Relaxed structures: TiNiSi4

In TiNiSi4, every Ti atom was replaced by Zr or Hf. Each began in the structure of TiNiSi4, and the atoms and the lattice relaxed within its symmetry.

HfNiSi4 (P2/c), held on the lattice of TiNiSi4, relaxed in PBEsol (VASP):
{"group": "P2/c", "cell": {"a": 5.733, "b": 4.55, "c": 6.023, "beta": 91.06}, "sites": [["Hf", "2e", 0, 0.1174, 0.75], ["Ni", "2f", 0.5, 0.3945, 0.75], ["Si", "4g", 0.1647, 0.3802, 0.3977], ["Si", "4g", 0.3519, 0.1577, 0.0677]]}
